Relaxed structures: Sc2SnGeSb2Te8

In Sc2SnGeSb2Te8, every Sc atom was replaced by Al, Ga or Bi. Each began in the structure of Sc2SnGeSb2Te8, and the atoms and the lattice relaxed within its symmetry.

Al2SnGeSb2Te8 (Pm), relaxed in rev-vdW-DF2 (VASP):
{"group": "Pm", "cell": {"a": 7.3, "b": 4.199, "c": 13.797, "beta": 100.45}, "sites": [["Al", "1a", 0.4193, 0, 0.2746], ["Al", "1b", 0.929, 0.5, 0.2789], ["Ge", "1a", 0.9977, 0, 0.0044], ["Sb", "1a", 0.5711, 0, 0.7226], ["Sb", "1b", 0.0694, 0.5, 0.7179], ["Sn", "1b", 0.5025, 0.5, 0.0082], ["Te", "1a", 0.1304, 0, 0.3814], ["Te", "1a", 0.2841, 0, 0.8735], ["Te", "1a", 0.7349, 0, 0.1504], ["Te", "1a", 0.858, 0, 0.591], ["Te", "1b", 0.2105, 0.5, 0.1489], ["Te", "1b", 0.3656, 0.5, 0.5936], ["Te", "1b", 0.624, 0.5, 0.3751], ["Te", "1b", 0.8034, 0.5, 0.8795]]}

Ga2SnGeSb2Te8 (Pm), relaxed in rev-vdW-DF2 (VASP):
{"group": "Pm", "cell": {"a": 7.444, "b": 4.186, "c": 13.824, "beta": 103.22}, "sites": [["Ga", "1a", 0.3927, 0, 0.2849], ["Ga", "1b", 0.9009, 0.5, 0.2901], ["Ge", "1a", 0.0104, 0, 0.0082], ["Sb", "1a", 0.5679, 0, 0.7229], ["Sb", "1b", 0.0628, 0.5, 0.7157], ["Sn", "1b", 0.5148, 0.5, 0.0086], ["Te", "1a", 0.1214, 0, 0.3901], ["Te", "1a", 0.2994, 0, 0.8681], ["Te", "1a", 0.7653, 0, 0.1405], ["Te", "1a", 0.8436, 0, 0.5868], ["Te", "1b", 0.2373, 0.5, 0.1368], ["Te", "1b", 0.3528, 0.5, 0.5904], ["Te", "1b", 0.6148, 0.5, 0.3843], ["Te", "1b", 0.8159, 0.5, 0.8726]]}

Bi2SnGeSb2Te8 (Pm), relaxed in rev-vdW-DF2 (VASP) (doubtful: two programs disagree under rev-vdW-DF2):
{"group": "Pm", "cell": {"a": 7.577, "b": 4.368, "c": 14.005, "beta": 100.32}, "sites": [["Bi", "1a", 0.4235, 0, 0.274], ["Bi", "1b", 0.928, 0.5, 0.2801], ["Ge", "1a", 0, 0, 0.994], ["Sb", "1a", 0.5779, 0, 0.7248], ["Sb", "1b", 0.0727, 0.5, 0.724], ["Sn", "1b", 0.4993, 0.5, 0.9983], ["Te", "1a", 0.139, 0, 0.407], ["Te", "1a", 0.2777, 0, 0.8664], ["Te", "1a", 0.7195, 0, 0.1288], ["Te", "1a", 0.8637, 0, 0.6011], ["Te", "1b", 0.197, 0.5, 0.1235], ["Te", "1b", 0.3714, 0.5, 0.6042], ["Te", "1b", 0.6298, 0.5, 0.4029], ["Te", "1b", 0.8005, 0.5, 0.8708]]}

Al2SnGeSb2Te8 (Pm), held on the lattice of Sc2SnGeSb2Te8, relaxed in r2SCAN+rVV10 (VASP):
{"group": "Pm", "cell": {"a": 7.361, "b": 4.243, "c": 13.988, "beta": 100.02}, "sites": [["Al", "1a", 0.4008, 0, 0.2733], ["Al", "1b", 0.9195, 0.5, 0.2704], ["Ge", "1a", 0.9934, 0, 0.0051], ["Sb", "1a", 0.576, 0, 0.7309], ["Sb", "1b", 0.0759, 0.5, 0.7254], ["Sn", "1b", 0.5008, 0.5, 0.0069], ["Te", "1a", 0.1141, 0, 0.3725], ["Te", "1a", 0.2928, 0, 0.8752], ["Te", "1a", 0.741, 0, 0.1414], ["Te", "1a", 0.8712, 0, 0.604], ["Te", "1b", 0.2118, 0.5, 0.1441], ["Te", "1b", 0.3796, 0.5, 0.6061], ["Te", "1b", 0.6134, 0.5, 0.3623], ["Te", "1b", 0.8098, 0.5, 0.8823]]}

Al2SnGeSb2Te8 (Pm), held on the lattice of Sc2SnGeSb2Te8, relaxed in rev-vdW-DF2 (VASP):
{"group": "Pm", "cell": {"a": 7.365, "b": 4.245, "c": 13.932, "beta": 100.07}, "sites": [["Al", "1a", 0.4131, 0, 0.2739], ["Al", "1b", 0.9262, 0.5, 0.2756], ["Ge", "1a", 0.9957, 0, 0.0049], ["Sb", "1a", 0.5743, 0, 0.7261], ["Sb", "1b", 0.0735, 0.5, 0.721], ["Sn", "1b", 0.5023, 0.5, 0.0076], ["Te", "1a", 0.1239, 0, 0.3775], ["Te", "1a", 0.2864, 0, 0.874], ["Te", "1a", 0.7349, 0, 0.1469], ["Te", "1a", 0.8643, 0, 0.5967], ["Te", "1b", 0.2084, 0.5, 0.1467], ["Te", "1b", 0.3725, 0.5, 0.5991], ["Te", "1b", 0.6194, 0.5, 0.3697], ["Te", "1b", 0.8052, 0.5, 0.8802]]}
